Magnetic moments of YFeAl (Amm2)

The starting structure is Materials Project mp-1216033.

VASP relaxed the atoms and the lattice in PBE, with PBE PAW potentials (Al, Fe_pv, Y_sv), a 520 eV cutoff, Gaussian smearing of 0.1 eV and 6×6×2 k-points along the computed cell's own vectors. The spins are collinear and spin–orbit coupling is left out, so no moment has an orbital part. An atom's moment is the part within a sphere round it, so the atoms' moments needn't add up to the cell's. In a test, such moments on V to Ni lay typically 0.2 to 0.4 μB from measured ordered moments. In a test, a search of spin orders like the one below ended with antiparallel spins for three in four known antiferromagnets, and with parallel ones for seven in eight ferromagnets.

Computing times, on virtual CPUs of a shared Intel Xeon server
Method | k-points | Work | Runs | Total CPU time
PBE (VASP) | 6×6×2 | 1 cell of 24 atoms, relaxed | 10 | 27 h
A total includes any relaxation, mostly from another method's geometry, and further runs for band edges, spin states, other properties or references, whose cells and meshes can differ.

The PBE formation energy is against the pure elements, each relaxed by the same method, and has no fitted corrections. In a test on known compounds, such values lay typically 0.05 eV per atom from measured enthalpies, and over 0.18 in one case of ten. It doesn't show whether the crystal is stable against other compounds.

The crystal is orthorhombic (Amm2). Its 24-atom cell in fractional coordinates:
a, b, c = 5.395, 5.414, 17.19 Å; α, β, γ = 90°, 90°, 119.88°
Al 0.8372 0.6744 0
Al 0.1621 0.8364 0.75
Al 0.6744 0.8364 0.75
Al 0.1641 0.3282 0.75
Al 0.8372 0.6744 0.5
Al 0.1621 0.8364 0.25
Al 0.6744 0.8364 0.25
Al 0.1641 0.3282 0.25
Fe 0.0081 0.0162 0.8807
Fe 0.0081 0.0162 0.6193
Fe 0.8323 0.1549 0
Fe 0.3226 0.1549 0
Fe 0.0081 0.0162 0.3807
Fe 0.0081 0.0162 0.1193
Fe 0.8323 0.1549 0.5
Fe 0.3226 0.1549 0.5
Y 0.3327 0.6654 0.9076
Y 0.663 0.3261 0.8498
Y 0.663 0.3261 0.6502
Y 0.3327 0.6654 0.5924
Y 0.3327 0.6654 0.4076
Y 0.663 0.3261 0.3498
Y 0.663 0.3261 0.1502
Y 0.3327 0.6654 0.0924

Spin moments in μB, in the same order of atoms:
PBE: −0.04 0.00 0.00 0.00 0.04 0.00 0.00 0.00 1.91 −1.91 2.04 2.04 −1.91 1.91 −2.04 −2.04 −0.27 −0.21 0.21 0.27 0.27 0.21 −0.21 −0.27

Net spin moment of the 24-atom cell: PBE gives 0.00 μB
Formation energy: PBE gives −0.299 eV/atom
Volume: PBE gives 18.14 Å³ per atom

In PBE the state given has antiparallel spins that cancel, and no gap or one of under 0.1 eV. Its spins started with sizes of 3 μB on Fe. The cell was doubled to hold this order. The crystal was first relaxed from a start with parallel spins, and two other patterns of signs were then tried at that geometry. The lower lay 12 meV per atom of Fe below the first state, so it was relaxed in its turn and is the one given. The first had parallel spins, with a net moment of 12.23 μB for this cell. An order that wasn't tried may lie lower. The relaxation kept the symmetry of the atoms and their starting spins. Any distortions of under 0.02 Å were then averaged out.